Trigonal HfZrCr3Mo from first principles

This crystal was built from HfZrCr4 (F-43m) by replacing 25% of the Cr by Mo in an ordered pattern.

The DFT code relaxed the cell in r2SCAN, with the DFT code's soft PAW datasets, plane waves to 500 eV, Gaussian smearing of 0.1 eV. A copy was also relaxed with PBEsol and the machine-learned potential PET-OMat-S.

Computing times, on virtual CPUs of a shared AMD EPYC server
Method | k-points | One run
r2SCAN | 10×10×10 | 2.2 min on 1 CPU
PBEsol | 10×10×10 | 83 s on 1 CPU
r2SCAN (second run) | 10×10×10 | 80 s on 1 CPU
PET-OMat-S | n/a | under 1 s on 1 CPU
PBEsol+DMFT (w2dynamics) | 10×10×10 | not given
One run is the wall time to compute the 6-atom cell from scratch, at fixed geometry with those k-points, plus any analysis of its bands, orbitals and charges, which differs between methods. DMFT's k-points and times are for primitive cells, which can have fewer atoms, and one run covers its bands and all the iterations of its loop.

The properties listed below are for a state with no moment on Cr. The density of states is a broadened average over interpolated bands, and can be 20% or more from the value at the Fermi level itself.

Property | Method and value
Formation energy (eV/atom) | r2SCAN gives 0.080, PBEsol gives −0.073, PET-OMat-S gives −0.078
Volume per atom (Å³) | r2SCAN gives 15.64, PBEsol gives 15.29, PET-OMat-S gives 15.80
Bulk modulus (GPa) | PBEsol gives 200, PET-OMat-S gives 175
Density of states within 0.4 eV of E_F (states/eV per atom) | r2SCAN gives 0.69, PBEsol gives 0.76
Shear modulus (GPa) | PBEsol gives 65, PET-OMat-S gives 62
Debye temperature from elasticity (K) | PBEsol gives 353, PET-OMat-S gives 348

It has no band gap in r2SCAN. Dynamical mean-field theory (PBEsol+DMFT in w2dynamics; U = 4.5 eV and J = 0.7 eV on Cr d; U = 3.2 eV and J = 0.53 eV on Mo d) describes the paramagnet at 600 K. Such results depend on U and J. The paramagnet is a Fermi liquid. It has a mass enhancement of 1.2 and no large unscreened d moment.

At 0 K, r2SCAN finds no imaginary vibration at the zone centre. In r2SCAN it is unstable against its elements.

The crystal is trigonal (R3m). Its primitive cell in extended XYZ format, in Å:
6
Lattice="0 3.5961 3.5961 3.6173 -0.0212 3.6173 3.5961 3.5961 0" pbc="T T T"
Mo 4.514 2.678 4.514
Cr 4.503 4.487 2.705
Cr 2.705 2.689 2.705
Cr 2.705 4.487 4.503
Zr 5.402 5.387 5.402
Hf 3.604 7.185 3.604